Crystal record: Nb2V2CN3 (Pm)

The starting structure is that of NbN (Fm-3m), with 1/4 of the N replaced by C and 1/2 of the Nb replaced by V in one ordered arrangement.

How was it computed?
r2SCAN: meta-GGA DFT (our DFT code), gave the structure
HSE06: hybrid DFT (our DFT code), at the r2SCAN geometry
PBEsol: plane-wave DFT (our DFT code), relaxed for itself

Computing times, on virtual CPUs of a shared Intel Xeon server
Method | k-points | One run
r2SCAN (our DFT code) | 8×13×8 | 2 min on 2 CPUs
r2SCAN (VASP) | 8×13×8 | not given
PBEsol (our DFT code) | 8×13×8 | 2.8 min on 1 CPU
MS-B86bl (VASP) | 8×13×8 | not given
r2SCAN+rVV10 (our DFT code) | 8×13×8 | 2.9 min on 1 CPU
HSE06 (our DFT code) | 7×11×7 | 2.2 min on 6 CPUs
HISS (our DFT code) | 7×11×7 | 8.2 min on 6 CPUs
PBEsol+DMFT (w2dynamics) | 12×8×8 | not given
One run is the wall time to compute the 8-atom cell from scratch, at fixed geometry with those k-points, plus any analysis of its bands, orbitals and charges, which differs between methods. DMFT's k-points and times are for primitive cells, which can have fewer atoms, and one run covers its bands and all the iterations of its loop.

The formation energy's elemental references include diamond-cubic C. HSE06 tends to make a metal's bands too wide and its moments too large, so a GGA is often nearer to measurement. The density of states is a broadened average over interpolated bands, and can be 20% or more from the value at the Fermi level itself. A review of the runs doubts the density of states from HISS (our DFT code), as the run may have ended in a false, metastable or unconverged electronic or spin state.

Where are the atoms?
data_Nb2V2CN3
_symmetry_space_group_name_H-M 'Pm'
_symmetry_Int_Tables_number 6
_cell_length_a 5.217
_cell_length_b 3.055
_cell_length_c 5.28
_cell_angle_alpha 90
_cell_angle_beta 109.64
_cell_angle_gamma 90
loop_
_atom_site_label
_atom_site_fract_x
_atom_site_fract_y
_atom_site_fract_z
C1 0.5157 0.5 0.0067
N1 0.9953 0 0.0007
N2 0.9953 0.5 0.4975
N3 0.5291 0 0.5081
V1 0.7234 0 0.2309
V2 0.7159 0.5 0.7455
Nb1 0.266 0.5 0.255
Nb2 0.2594 0 0.7557

What does the calculation predict?
Formation energy (eV/atom): r2SCAN gives −1.007, PBEsol gives −1.004
Volume per atom (Å³): r2SCAN gives 9.91, PBEsol gives 9.67
Bulk modulus (GPa): PBEsol gives 273
Density of states at E_F (states/eV per atom): r2SCAN gives 0.49, HSE06 gives 0.36, PBEsol gives 0.55
Shear modulus (GPa): PBEsol gives 146
Debye temperature from elasticity (K): PBEsol gives 694

It has no band gap in r2SCAN, and the states at the Fermi level are mainly V d and Nb d. It has none in HSE06 or HISS either. Dynamical mean-field theory (PBEsol+DMFT in w2dynamics; U = 3.1 eV and J = 0.48 eV on Nb d; U = 5.8 eV and J = 0.64 eV on V d; a static U of 6 eV on N p) describes the paramagnet at 600 K. Such results depend on U and J, and some true Mott insulators stay metals. The paramagnet is a Fermi liquid. It has a mass enhancement of 1.4 and no large unscreened d moment.

What is known of its stability?
At 0 K, PBEsol finds an imaginary vibration in a supercell of 128 atoms, which may only come from too few k-points.